Relaxed structures: Zn4Sn2SiGeN8

Biaxial strain was applied to Zn4Sn2SiGeN8 in the (001) plane. Positive strain is tensile. Indices refer to the conventional cell of the ordered crystal (P1). The atoms and the rest of the lattice relaxed, so that the only stress is the imposed one.

Zn4Sn2SiGeN8 (P1), relaxed in PBE (VASP):
16
Lattice="0.0019 -5.3514 0 5.6581 0 0 0.0121 5.3401 6.5931" pbc="T T T"
N 4.629 -4.768 0.639
Sn 4.695 -2.676 0.799
Zn 0.993 -0.001 0.797
N 1.011 -2.06 0.914
Ge 1.867 -2.685 2.474
N 3.637 -2.062 2.48
Zn 3.733 0.002 2.468
N 1.827 0.789 2.467
N 0.99 3.256 4.033
Zn 4.657 2.665 4.132
Sn 0.958 -0.006 4.168
N 4.624 0.594 4.307
Si 3.806 -0.006 5.771
N 2.144 0.599 5.775
Zn 1.976 2.668 5.76
N 3.83 3.579 5.761

Zn4Sn2SiGeN8 (P1), -1% biaxial strain in the (001) plane, relaxed in PBE (VASP):
16
Lattice="0.0019 -5.2979 -0.0003 5.6015 0 0 0.0119 5.2871 6.6434" pbc="T T T"
N 4.576 -4.726 0.64
Sn 4.646 -2.644 0.805
Zn 0.986 0.003 0.802
N 1.014 -2.041 0.923
Ge 1.849 -2.655 2.493
N 3.615 -2.042 2.499
Zn 3.704 0.007 2.487
N 1.802 0.774 2.485
N 0.987 3.218 4.061
Sn 0.95 0 4.198
Zn 4.606 2.641 4.164
N 4.566 0.588 4.343
Si 3.766 -0.005 5.815
N 2.109 0.592 5.82
Zn 1.949 2.645 5.804
N 3.799 3.536 5.803

Zn4Sn2SiGeN8 (P1), -2% biaxial strain in the (001) plane, relaxed in PBE (VASP):
16
Lattice="0.0019 -5.2444 -0.0006 5.5449 0 -0.0001 0.0117 5.234 6.6985" pbc="T T T"
N 4.522 -4.684 0.641
Sn 4.597 -2.612 0.811
Zn 0.98 0.009 0.808
N 1.017 -2.023 0.933
Ge 1.832 -2.624 2.514
N 3.595 -2.023 2.52
Zn 3.674 0.012 2.508
N 1.775 0.759 2.506
N 0.986 3.18 4.092
Sn 0.942 0.006 4.232
Zn 4.555 2.618 4.199
N 4.507 0.58 4.382
Si 3.726 -0.003 5.863
N 2.072 0.585 5.87
Zn 1.921 2.624 5.853
N 3.769 3.492 5.85

Zn4Sn2SiGeN8 (P1), -3% biaxial strain in the (001) plane, relaxed in PBE (VASP):
16
Lattice="0.0019 -5.1909 -0.0008 5.4883 0 -0.0002 0.0115 5.1809 6.759" pbc="T T T"
N 4.466 -4.641 0.643
Sn 4.548 -2.579 0.818
Zn 0.973 0.015 0.815
N 1.022 -2.006 0.944
Ge 1.814 -2.593 2.537
N 3.575 -2.006 2.543
Zn 3.643 0.019 2.53
N 1.746 0.743 2.528
N 0.986 3.141 4.126
Zn 4.503 2.596 4.238
Sn 0.934 0.013 4.269
N 4.447 0.572 4.425
Si 3.686 -0.001 5.916
N 2.035 0.576 5.924
Zn 1.894 2.602 5.905
N 3.741 3.447 5.901

Zn4Sn2SiGeN8 (P1), -3% biaxial strain in the (001) plane, other dimensions held, relaxed in PBE (VASP):
16
Lattice="0.0019 -5.1909 0 5.4883 0 0 0.0117 5.1799 6.5931" pbc="T T T"
N 4.482 -4.642 0.64
Sn 4.553 -2.588 0.798
Zn 0.967 0.007 0.796
N 1.01 -1.998 0.913
Ge 1.817 -2.597 2.475
N 3.56 -1.995 2.485
Zn 3.646 0.017 2.469
N 1.764 0.748 2.462
N 0.969 3.142 4.034
Zn 4.508 2.587 4.132
Sn 0.929 0.004 4.166
N 4.456 0.577 4.305
Si 3.684 -0.004 5.772
N 2.048 0.585 5.784
Zn 1.897 2.596 5.761
N 3.724 3.452 5.752
